Relaxed structures: Nb2Mo2CN3

In Nb2Mo2CN3, every Mo atom was replaced by V, Ta or W. Each began in the structure of Nb2Mo2CN3, and the atoms and the lattice relaxed within its symmetry.

Nb2Mo2CN3 (P3m1), relaxed in r2SCAN+SOC:
{"group": "P3m1", "cell": {"a": 2.899, "c": 11.54}, "sites": [["C", "1a", 0, 0, 0.8666], ["Mo", "1b", "1/3", "2/3", 0.2509], ["Mo", "1b", "1/3", "2/3", 0.7503], ["N", "1a", 0, 0, 0.6303], ["N", "1c", "2/3", "1/3", 0.1347], ["N", "1c", "2/3", "1/3", 0.3679], ["Nb", "1b", "1/3", "2/3", 0.5004], ["Nb", "1b", "1/3", "2/3", 0.9989]]}

Nb2V2CN3 (P3m1), relaxed in PBEsol:
{"group": "P3m1", "cell": {"a": 2.842, "c": 11.081}, "sites": [["C", "1a", 0, 0, 0.8647], ["N", "1a", 0, 0, 0.6327], ["N", "1c", "2/3", "1/3", 0.1374], ["N", "1c", "2/3", "1/3", 0.3644], ["Nb", "1b", "1/3", "2/3", 0.0004], ["Nb", "1b", "1/3", "2/3", 0.5002], ["V", "1b", "1/3", "2/3", 0.2508], ["V", "1b", "1/3", "2/3", 0.7494]]}

Nb2V2CN3 (P3m1), relaxed in r2SCAN+SOC:
{"group": "P3m1", "cell": {"a": 2.864, "c": 11.129}, "sites": [["C", "1a", 0, 0, 0.8645], ["N", "1a", 0, 0, 0.6322], ["N", "1c", "2/3", "1/3", 0.137], ["N", "1c", "2/3", "1/3", 0.3645], ["Nb", "1b", "1/3", "2/3", 0.0002], ["Nb", "1b", "1/3", "2/3", 0.5005], ["V", "1b", "1/3", "2/3", 0.2509], ["V", "1b", "1/3", "2/3", 0.7502]]}

Nb2Ta2CN3 (P3m1), relaxed in r2SCAN:
{"group": "P3m1", "cell": {"a": 2.967, "c": 11.577}, "sites": [["C", "1a", 0, 0, 0.8742], ["N", "1a", 0, 0, 0.6255], ["N", "1c", "2/3", "1/3", 0.1299], ["N", "1c", "2/3", "1/3", 0.3704], ["Nb", "1b", "1/3", "2/3", 0.5], ["Nb", "1b", "1/3", "2/3", 0.999], ["Ta", "1b", "1/3", "2/3", 0.2501], ["Ta", "1b", "1/3", "2/3", 0.7509]]}

Nb2Ta2CN3 (P3m1), relaxed in PBEsol:
{"group": "P3m1", "cell": {"a": 2.948, "c": 11.526}, "sites": [["C", "1a", 0, 0, 0.8739], ["N", "1a", 0, 0, 0.6255], ["N", "1c", "2/3", "1/3", 0.13], ["N", "1c", "2/3", "1/3", 0.3708], ["Nb", "1b", "1/3", "2/3", 0.5], ["Nb", "1b", "1/3", "2/3", 0.9992], ["Ta", "1b", "1/3", "2/3", 0.2502], ["Ta", "1b", "1/3", "2/3", 0.7505]]}

Nb2Ta2CN3 (P3m1), relaxed in r2SCAN+SOC:
{"group": "P3m1", "cell": {"a": 2.967, "c": 11.574}, "sites": [["C", "1a", 0, 0, 0.8741], ["N", "1a", 0, 0, 0.6256], ["N", "1c", "2/3", "1/3", 0.1299], ["N", "1c", "2/3", "1/3", 0.3704], ["Nb", "1b", "1/3", "2/3", 0.5], ["Nb", "1b", "1/3", "2/3", 0.999], ["Ta", "1b", "1/3", "2/3", 0.2501], ["Ta", "1b", "1/3", "2/3", 0.7509]]}

Nb2W2CN3 (P3m1), relaxed in PBEsol:
{"group": "P3m1", "cell": {"a": 2.882, "c": 11.549}, "sites": [["C", "1a", 0, 0, 0.8669], ["N", "1a", 0, 0, 0.631], ["N", "1c", "2/3", "1/3", 0.1359], ["N", "1c", "2/3", "1/3", 0.3665], ["Nb", "1b", "1/3", "2/3", 0.5006], ["Nb", "1b", "1/3", "2/3", 0.9981], ["W", "1b", "1/3", "2/3", 0.2506], ["W", "1b", "1/3", "2/3", 0.7503]]}

Nb2W2CN3 (P3m1), relaxed in r2SCAN+SOC:
{"group": "P3m1", "cell": {"a": 2.893, "c": 11.644}, "sites": [["C", "1a", 0, 0, 0.8661], ["N", "1a", 0, 0, 0.6321], ["N", "1c", "2/3", "1/3", 0.1369], ["N", "1c", "2/3", "1/3", 0.365], ["Nb", "1b", "1/3", "2/3", 0.5011], ["Nb", "1b", "1/3", "2/3", 0.9975], ["W", "1b", "1/3", "2/3", 0.2505], ["W", "1b", "1/3", "2/3", 0.7508]]}

Nb2Ta2CN3 (P3m1), held on the lattice of Nb2Mo2CN3, relaxed in r2SCAN:
{"group": "P3m1", "cell": {"a": 2.899, "c": 11.54}, "sites": [["C", "1a", 0, 0, 0.8739], ["N", "1a", 0, 0, 0.6256], ["N", "1c", "2/3", "1/3", 0.1297], ["N", "1c", "2/3", "1/3", 0.3709], ["Nb", "1b", "1/3", "2/3", 0.4999], ["Nb", "1b", "1/3", "2/3", 0.9991], ["Ta", "1b", "1/3", "2/3", 0.2501], ["Ta", "1b", "1/3", "2/3", 0.7507]]}

Nb2Ta2CN3 (P3m1), held on the lattice of Nb2Mo2CN3, relaxed in PBEsol:
{"group": "P3m1", "cell": {"a": 2.883, "c": 11.457}, "sites": [["C", "1a", 0, 0, 0.8737], ["N", "1a", 0, 0, 0.6255], ["N", "1c", "2/3", "1/3", 0.1297], ["N", "1c", "2/3", "1/3", 0.3713], ["Nb", "1b", "1/3", "2/3", 0.4999], ["Nb", "1b", "1/3", "2/3", 0.9994], ["Ta", "1b", "1/3", "2/3", 0.2502], ["Ta", "1b", "1/3", "2/3", 0.7503]]}

Nb2Ta2CN3 (P3m1), held on the lattice of Nb2Mo2CN3, relaxed in r2SCAN+SOC:
{"group": "P3m1", "cell": {"a": 2.899, "c": 11.54}, "sites": [["C", "1a", 0, 0, 0.8738], ["N", "1a", 0, 0, 0.6257], ["N", "1c", "2/3", "1/3", 0.1298], ["N", "1c", "2/3", "1/3", 0.3709], ["Nb", "1b", "1/3", "2/3", 0.4999], ["Nb", "1b", "1/3", "2/3", 0.9991], ["Ta", "1b", "1/3", "2/3", 0.2501], ["Ta", "1b", "1/3", "2/3", 0.7507]]}
